Crystal record: Mg8RhAu3 (C2/m)

Mg8RhAu3 was derived from Mg2Rh (I4/mmm) by replacing 75% of the Rh by Au in an ordered pattern.

r2SCAN: meta-GGA DFT (VASP), gave the structure
PET-MAD-S 1.6: machine-learned potential, relaxed for itself

Computing times, on virtual CPUs of a shared Intel Xeon server
Method | k-points | One run
r2SCAN (VASP) | 7×6×6 | 4.9 min on 2 CPUs
PET-MAD-S 1.6 | n/a | under 1 s on 1 CPU
One run is the wall time to compute the 12-atom cell from scratch, at fixed geometry with those k-points, plus any analysis of its bands, orbitals and charges, which differs between methods.

The density of states is a broadened average over interpolated bands, and can be 20% or more from the value at the Fermi level itself.

Monoclinic, C2/m (No. 12), with a = 9.485 Å, b = 9.482 Å, c = 5.370 Å, β = 116.2°
Mg 4i (0.180, 0, 0.694), 8j (0.075, 0.256, 0.300), 4i (0.331, 0, 0.302)
Au 2a (0, 0, 0), 4e (1/4, 1/4, 0)
Rh 2b (0, 1/2, 0)

Formation energy (eV/atom): r2SCAN gives −0.445, PET-MAD-S 1.6 gives −0.437
Volume per atom (Å³): r2SCAN gives 18.05, PET-MAD-S 1.6 gives 18.00
Bulk modulus (GPa): PET-MAD-S 1.6 gives 72
Density of states within 0.4 eV of E_F (states/eV per atom): r2SCAN gives 0.31

It has no band gap in r2SCAN.

At 0 K, PET-MAD-S 1.6 finds no imaginary vibration in a supercell of 24 atoms. Its r2SCAN energy of mixing from Mg2Rh and Mg2Au in the I4/mmm structure is +10 meV/atom.